Relaxed structures: InGa2P3

In InGa2P3, one P atom in 12 (next to 1 Ga and 3 In) was replaced by C or Ge. All runs used one cell of 24 atoms, in which the atoms and the lattice relaxed.

InGa2P3 (Pmn21), relaxed in LDA (GPAW):
{"group": "Pmn2_1", "cell": {"a": 3.928, "b": 11.832, "c": 5.545}, "sites": [["Ga", "2a", 0, 0.2607, 0.9995], ["Ga", "2a", 0, 0.5789, 0.9969], ["In", "2a", 0, 0.9101, 0.001], ["P", "2a", 0, 0.093, 0.7739], ["P", "2a", 0, 0.419, 0.7401], ["P", "2a", 0, 0.7373, 0.7386]]}

InGa2P3 (Pmn21), relaxed in OFR2 (VASP):
{"group": "Pmn2_1", "cell": {"a": 3.938, "b": 11.89, "c": 5.562}, "sites": [["Ga", "2a", 0, 0.2624, 0.9993], ["Ga", "2a", 0, 0.5785, 0.9965], ["In", "2a", 0, 0.9094, 0.0004], ["P", "2a", 0, 0.0948, 0.7774], ["P", "2a", 0, 0.4195, 0.7393], ["P", "2a", 0, 0.7354, 0.737]]}

C substituting for P (next to 1 Ga and 3 In) in InGa2P3 (Pmn21), 1 in 12, relaxed in r2SCAN (our DFT code):
24
Lattice="3.9081 -0.0022 5.5174 -3.9081 -0.0022 5.5174 0 -11.7779 0.0046" pbc="T T T"
In -1.954 -10.731 2.786
Ga -1.954 -3.042 2.783
P 0.001 -6.841 4.078
P 0.023 -3.037 4.066
P 0.03 -10.74 4.304
Ga -0.007 -8.729 5.491
Ga 0.001 -4.92 5.468
In -3.694 -1.08 5.701
In -0.214 -1.08 5.701
P 1.954 -8.681 6.825
P -1.954 -4.862 6.849
P 1.954 -4.914 6.841
P -1.954 -8.769 6.857
C -1.954 -1.142 7.044
P 1.954 -1.114 7.01
Ga -1.954 -2.79 8.143
In -1.954 -11.03 8.178
Ga -1.954 -6.816 8.217
Ga 1.954 -6.806 8.24
P -0.001 -6.843 9.596
P -0.023 -3.039 9.583
P -0.03 -10.743 9.821
Ga 0.007 -8.731 11.009
Ga -0.001 -4.922 10.985

C substituting for P (next to 1 Ga and 3 In) in InGa2P3 (Pmn21), 1 in 12, relaxed in PBEsol (our DFT code):
24
Lattice="3.8953 -0.0046 5.4961 -3.8953 -0.0046 5.4961 0 -11.7359 0.0097" pbc="T T T"
In -1.948 -10.696 2.782
Ga -1.948 -3.029 2.777
P 0.002 -6.819 4.066
P 0.028 -3.025 4.051
P 0.035 -10.71 4.29
Ga -0.008 -8.702 5.474
Ga 0 -4.903 5.452
In -3.679 -1.078 5.679
In -0.216 -1.078 5.679
P -1.948 -8.747 6.837
P 1.948 -8.658 6.804
P 1.948 -4.898 6.818
P -1.948 -4.843 6.828
C -1.948 -1.136 7.011
P 1.948 -1.112 6.977
In -1.948 -10.996 8.147
Ga -1.948 -2.778 8.11
Ga -1.948 -6.794 8.189
Ga 1.948 -6.785 8.213
P -0.028 -3.029 9.548
P -0.002 -6.823 9.562
P -0.035 -10.714 9.786
Ga 0 -4.908 10.948
Ga 0.008 -8.707 10.97

C substituting for P (next to 1 Ga and 3 In) in InGa2P3 (Pmn21), 1 in 12, relaxed in LDA (GPAW):
24
Lattice="3.8805 -0.0024 5.4789 -3.8805 -0.0024 5.4789 0 -11.6731 0.005" pbc="T T T"
In -1.94 -10.648 2.771
Ga -1.94 -2.998 2.767
P 0.029 -2.984 4.046
P 0.003 -6.783 4.055
P 0.035 -10.669 4.254
Ga -0.001 -4.87 5.435
Ga -0.009 -8.67 5.455
In -3.662 -1.062 5.663
In -0.219 -1.062 5.663
P -1.94 -8.717 6.821
P 1.94 -8.63 6.787
P 1.94 -4.865 6.797
P -1.94 -4.809 6.811
P 1.94 -1.085 6.934
C -1.94 -1.103 6.97
In -1.94 -10.939 8.117
Ga -1.94 -2.751 8.087
Ga -1.94 -6.762 8.162
Ga 1.94 -6.753 8.187
P -0.003 -6.786 9.534
P -0.029 -2.986 9.525
P -0.035 -10.671 9.733
Ga 0.009 -8.673 10.934
Ga 0.001 -4.872 10.914

C substituting for P (next to 1 Ga and 3 In) in InGa2P3 (Pmn21), 1 in 12, relaxed in OFR2 (VASP):
24
Lattice="3.8913 -0.0022 5.4927 -3.8913 -0.0022 5.4927 0 -11.7312 0.0047" pbc="T T T"
In -1.946 -10.686 2.777
Ga -1.946 -3.034 2.771
P 0.024 -3.025 4.047
P 0.001 -6.813 4.057
P 0.033 -10.696 4.289
Ga 0 -4.902 5.44
Ga -0.011 -8.69 5.468
In -3.679 -1.077 5.675
In -0.212 -1.077 5.675
P -1.946 -8.736 6.831
P 1.946 -8.645 6.794
P 1.946 -4.893 6.805
P -1.946 -4.843 6.817
C -1.946 -1.139 7.016
P 1.946 -1.11 6.981
In -1.946 -10.986 8.144
Ga -1.946 -2.788 8.109
Ga -1.946 -6.787 8.178
Ga 1.946 -6.775 8.199
P -0.001 -6.815 9.549
P -0.024 -3.027 9.54
P -0.033 -10.698 9.782
Ga 0 -4.905 10.933
Ga 0.011 -8.692 10.961

Ge substituting for P (next to 1 Ga and 3 In) in InGa2P3 (Pmn21), 1 in 12, relaxed in r2SCAN (our DFT code):
24
Lattice="3.9175 0.0019 5.6385 -3.9175 0.0019 5.6385 0 -12.0295 -0.004" pbc="T T T"
In -1.959 -10.931 2.815
Ga 1.959 -3.22 2.819
P -0.002 -6.982 4.18
P 0.001 -3.217 4.16
P 0.008 -10.849 4.381
Ga -3.91 -8.861 5.642
Ga -0.008 -8.861 5.642
Ga -3.907 -5.081 5.625
Ga -0.011 -5.081 5.625
In -0.008 -1.079 5.558
P -1.959 -8.807 6.987
P 1.959 -8.838 6.981
P -1.959 -5.082 7.004
P 1.959 -5.05 6.991
P 1.959 -1.135 7.196
Ge -1.959 -1.139 7.264
In -1.959 -10.889 8.437
Ga -1.959 -6.96 8.449
Ga 1.959 -6.957 8.437
Ga 1.959 -3.163 8.443
P 0.002 -6.98 9.818
P -0.001 -3.215 9.798
P -0.008 -10.847 10.02
In 0.008 -1.077 11.196

Ge substituting for P (next to 1 Ga and 3 In) in InGa2P3 (Pmn21), 1 in 12, relaxed in PBEsol (our DFT code):
24
Lattice="3.9037 0.0025 5.6194 -3.9037 0.0025 5.6194 0 -11.99 -0.0053" pbc="T T T"
Ga 1.952 -3.216 2.811
P 0.001 -3.204 4.146
P -0.002 -6.958 4.165
P 0.008 -10.815 4.364
In -0.01 -1.074 5.537
Ga -3.896 -8.832 5.622
Ga -0.008 -8.832 5.622
Ga -3.893 -5.064 5.607
Ga -0.011 -5.064 5.607
P -1.952 -8.775 6.963
P 1.952 -8.811 6.958
P -1.952 -5.067 6.979
P 1.952 -5.033 6.966
Ge -1.952 -1.132 7.245
P 1.952 -1.128 7.167
In 1.952 -10.896 8.421
In -1.952 -10.846 8.406
Ga -1.952 -6.935 8.424
Ga 1.952 -6.933 8.408
Ga 1.952 -3.149 8.413
P 0.002 -6.956 9.784
P -0.001 -3.201 9.765
P -0.008 -10.812 9.983
In 0.01 -1.072 11.156

Ge substituting for P (next to 1 Ga and 3 In) in InGa2P3 (Pmn21), 1 in 12, relaxed in LDA (GPAW):
24
Lattice="3.8878 0.0029 5.6007 -3.8878 0.0029 5.6007 0 -11.9199 -0.0061" pbc="T T T"
Ga 1.944 -6.901 2.798
P 0.002 -3.164 4.139
P -0.003 -6.921 4.156
P 0.009 -10.77 4.332
In -0.008 -1.062 5.521
Ga -3.879 -8.796 5.604
Ga -0.008 -8.796 5.604
Ga -3.877 -5.028 5.59
Ga -0.011 -5.028 5.59
P 1.944 -8.779 6.943
P -1.944 -8.745 6.95
P 1.944 -4.998 6.947
P -1.944 -5.031 6.96
P 1.944 -1.104 7.127
Ge -1.944 -1.109 7.198
In -1.944 -10.795 8.378
In 1.944 -10.839 8.394
Ga 1.944 -6.897 8.382
Ga -1.944 -3.167 8.396
Ga 1.944 -3.115 8.387
P -0.002 -3.161 9.74
P 0.003 -6.919 9.757
P -0.009 -10.768 9.933
In 0.008 -1.059 11.121

Ge substituting for P (next to 1 Ga and 3 In) in InGa2P3 (Pmn21), 1 in 12, relaxed in OFR2 (VASP):
24
Lattice="3.8983 0.0018 5.6129 -3.8983 0.0018 5.6129 0 -11.9808 -0.0037" pbc="T T T"
Ga 1.949 -3.21 2.808
P 0.001 -3.204 4.141
P -0.002 -6.951 4.162
P 0.011 -10.802 4.362
In -0.01 -1.073 5.53
Ga -3.89 -8.821 5.617
Ga -0.008 -8.821 5.617
Ga -3.885 -5.059 5.602
Ga -0.013 -5.059 5.602
P -1.949 -8.769 6.957
P 1.949 -8.802 6.951
P -1.949 -5.063 6.974
P 1.949 -5.032 6.957
Ge -1.949 -1.141 7.229
P 1.949 -1.134 7.163
In 1.949 -10.888 8.413
In -1.949 -10.849 8.389
Ga -1.949 -6.93 8.416
Ga 1.949 -6.928 8.399
Ga 1.949 -3.155 8.405
P 0.002 -6.95 9.775
P -0.001 -3.203 9.754
P -0.011 -10.801 9.975
In 0.01 -1.071 11.142
